Relaxed structures: WMoGe2

The outermost plane of Ge on both faces of a (11-20) film of WMoGe2 was replaced by C, Si or As. The film has 24 atoms in its cell. They relaxed, at the in-plane lattice that an earlier step gave it.

A (11-20) film of WMoGe2, about 10 Å thick, relaxed in PBEsol:
24
Lattice="7.1687 0 0 0 5.4837 0 0 0 20.9123" pbc="T T F"
Ge 1.766 4.949 6.097
Ge 5.403 4.949 6.097
Mo 3.584 3.237 6.874
W 0 3.212 6.96
Ge 1.825 1.636 7.818
Ge 5.343 1.636 7.818
W 0 5.325 8.21
Mo 3.584 5.261 8.156
W 0 2.513 9.59
Mo 3.584 2.504 9.586
Ge 1.814 4.324 9.769
Ge 5.354 4.324 9.769
Ge 1.814 1.582 11.143
Ge 5.354 1.582 11.143
Mo 3.584 5.246 11.326
W 0 5.255 11.323
W 0 2.583 12.702
Mo 3.584 2.519 12.756
Ge 1.825 4.378 13.094
Ge 5.343 4.378 13.094
W 0 0.47 13.952
Mo 3.584 0.495 14.038
Ge 1.766 2.207 14.816
Ge 5.403 2.207 14.816

A (11-20) film of WMoGe2, about 10 Å thick, with C for the outermost Ge, relaxed in PBEsol:
24
Lattice="7.1687 0 0 0 5.4837 0 0 0 21.72" pbc="T T F"
Mo 3.584 3.488 7.224
W 0 3.404 7.324
C 1.749 4.533 7.648
C 5.42 4.533 7.648
Ge 1.841 1.704 8.015
Ge 5.328 1.704 8.015
Mo 3.584 5.325 8.671
W 0 5.403 8.719
W 0 2.554 9.869
Mo 3.584 2.57 9.863
Ge 1.815 4.325 10.311
Ge 5.354 4.325 10.311
Ge 1.815 1.584 11.409
Ge 5.354 1.584 11.409
W 0 5.295 11.851
Mo 3.584 5.312 11.857
Mo 3.584 2.583 13.049
W 0 2.661 13.001
Ge 1.841 4.446 13.705
Ge 5.328 4.446 13.705
C 1.749 1.791 14.072
C 5.42 1.791 14.072
W 0 0.662 14.396
Mo 3.584 0.747 14.496

A (11-20) film of WMoGe2, about 10 Å thick, with Si for the outermost Ge, relaxed in PBEsol:
24
Lattice="7.1687 0 0 0 5.4837 0 0 0 21.72" pbc="T T F"
Si 1.852 4.607 7.002
Si 5.317 4.607 7.002
Mo 3.584 2.936 7.073
W 0 3.043 7.274
Ge 1.83 1.75 8.395
Ge 5.338 1.75 8.395
W 0 5.418 8.541
Mo 3.584 5.446 8.547
W 0 2.659 10.034
Mo 3.584 2.682 10.058
Ge 1.81 4.485 10.124
Ge 5.359 4.485 10.124
Ge 1.81 1.744 11.596
Ge 5.359 1.744 11.596
W 0 5.401 11.686
Mo 3.584 5.424 11.662
W 0 2.677 13.179
Mo 3.584 2.705 13.173
Ge 1.83 4.492 13.325
Ge 5.338 4.492 13.325
W 0 0.301 14.446
Mo 3.584 0.194 14.647
Si 1.852 1.865 14.718
Si 5.317 1.865 14.718

A (11-20) film of WMoGe2, about 10 Å thick, with As for the outermost Ge, relaxed in PBEsol:
24
Lattice="7.1687 0 0 0 5.4837 0 0 0 21.72" pbc="T T F"
As 1.749 4.799 6.491
As 5.42 4.799 6.491
Mo 3.584 3.152 7.304
W 0 3.15 7.357
Ge 1.82 1.65 8.329
Ge 5.348 1.65 8.329
Mo 3.584 5.313 8.495
W 0 5.364 8.555
W 0 2.577 10.047
Mo 3.584 2.579 10.043
Ge 1.815 4.419 10.13
Ge 5.354 4.419 10.13
Ge 1.815 1.677 11.59
Ge 5.354 1.677 11.59
W 0 5.319 11.673
Mo 3.584 5.321 11.677
W 0 2.622 13.165
Mo 3.584 2.571 13.225
Ge 1.82 4.392 13.391
Ge 5.348 4.392 13.391
W 0 0.408 14.363
Mo 3.584 0.41 14.416
As 1.749 2.057 15.229
As 5.42 2.057 15.229
